Hexagonal GdPtAu3B from first principles

The starting structure is that of CePt4B (P6/mmm), with Ce replaced by Gd, and the Pt on one of its sites replaced by Au.

VASP relaxed the atoms and the lattice in PBE+U, with PBE PAW potentials (B, Gd, Pt, Au), a 520 eV cutoff, Gaussian smearing of 0.1 eV, U = 6 eV on Gd f and 5×5×4 k-points along the computed cell's own vectors. The spins are collinear and spin–orbit coupling is left out, so no moment has an orbital part. An atom's moment is the part within a sphere round it, so the atoms' moments needn't add up to the cell's. In a test, a search of spin orders like the one below ended with antiparallel spins for three in four known antiferromagnets, and with parallel ones for seven in eight ferromagnets.

Computing times, on virtual CPUs of a shared Intel Xeon server
Method | k-points | Work | Runs | Total CPU time
PBE+U (VASP) | 5×5×4 | 1 cell of 12 atoms, relaxed | 6 | 10 h
A total includes any relaxation, mostly from another method's geometry, and further runs for band edges, spin states, other properties or references, whose cells and meshes can differ.

The PBE+U formation energy is against the pure elements, each relaxed by the same method, and has no fitted corrections. In a test on known compounds, such values lay typically 0.05 eV per atom from measured enthalpies, and over 0.18 in one case of ten. It doesn't show whether the crystal is stable against other compounds.

The crystal is hexagonal (P6/mmm). Its 12-atom cell in fractional coordinates:
a, b, c = 5.741, 5.741, 7.554 Å; α, β, γ = 90°, 90°, 120°
B 0.3333 0.6667 0.5
B 0.6667 0.3333 0.5
Gd 0 0 0.5
Gd 0 0 0
Pt 0.3333 0.6667 0
Pt 0.6667 0.3333 0
Au 0.5 0 0.2981
Au 0 0.5 0.2981
Au 0 0.5 0.7019
Au 0.5 0 0.7019
Au 0.5 0.5 0.7019
Au 0.5 0.5 0.2981

Spin moments in μB, in the same order of atoms:
PBE+U: −0.01 −0.01 6.99 6.98 0.00 0.00 0.01 0.01 0.01 0.01 0.01 0.01

Property | Method and value
Net spin moment of the 12-atom cell | PBE+U gives 14.89 μB
Formation energy | PBE+U gives −0.207 eV/atom
Volume | PBE+U gives 17.97 Å³ per atom

In PBE+U the state given has parallel spins, and no gap or one of under 0.1 eV. Its spins started with sizes of 7 μB on Gd. The crystal was first relaxed from a start with parallel spins, and two other patterns of signs were then tried at that geometry. The first state is the one given. The nearest other had antiparallel spins that cancel, and lay 14 meV per atom of Gd above it. An order that wasn't tried may lie lower. The relaxation kept the symmetry of the atoms and their starting spins. Any distortions of under 0.02 Å were then averaged out.